Crystal record: TiSeO5 (C2/c)

TiSeO5 was modelled from MnSeO5 (C2/c) by replacing Mn by Ti.

r2SCAN: meta-GGA DFT (VASP), gave the structure
HSE06: hybrid DFT (VASP), at the r2SCAN geometry
PBEsol: plane-wave DFT (VASP), relaxed for itself
PET-OMat-S: machine-learned potential, relaxed for itself

Computing times, on virtual CPUs of a shared AMD EPYC server
Method | k-points | One run
r2SCAN (VASP) | 7×7×6 | 2.7 min on 16 CPUs
PBEsol (VASP) | 7×7×6 | 1.8 min on 16 CPUs
OFR2 (VASP) | 7×7×6 | 2.4 min on 8 CPUs
HSE06 (VASP) | 4×4×3 | 26 min on 16 CPUs
PET-OMat-S | n/a | under 1 s on 1 CPU
One run is the wall time to compute the 14-atom cell from scratch, at fixed geometry with those k-points, plus any analysis of its bands, orbitals and charges, which differs between methods.

A machine-learned potential finds that this structure, once disturbed, distorts and gains at least 6 meV per atom.

data_TiSeO5
_symmetry_space_group_name_H-M 'C2/c'
_symmetry_Int_Tables_number 15
_cell_length_a 6.838
_cell_length_b 8.537
_cell_length_c 7.085
_cell_angle_alpha 90
_cell_angle_beta 114.2
_cell_angle_gamma 90
loop_
_atom_site_label
_atom_site_fract_x
_atom_site_fract_y
_atom_site_fract_z
O1 0 0.0576 0.25
O2 0.0933 0.221 0.6102
O3 0.3115 0.0594 0.0855
Ti1 0 0 0
Se1 0 0.6724 0.25

Ti has 6 O at 1.84 to 2.04 Å; Se has 4 O at 1.65 Å.

Property | r2SCAN | HSE06 | PBEsol | PET-OMat-S
Band gap (eV) | 2.69 | 3.77 | 2.15 | n/a
Formation energy (eV/atom) | −1.749 | n/a | −1.658 | n/a
Volume per atom (Å³) | 13.47 | n/a | 13.49 | 14.04
Harmonic-mean electron mass (m_e) | 0.760 | n/a | 0.650 | n/a
Harmonic-mean hole mass (m_e) | 1.69 | n/a | 1.60 | n/a

In r2SCAN the gap is direct; the valence edge is mainly O p; the conduction edge is mainly Ti d.

At 0 K, PET-OMat-S finds it unstable, with imaginary vibration at the zone centre (down to 263i cm⁻¹).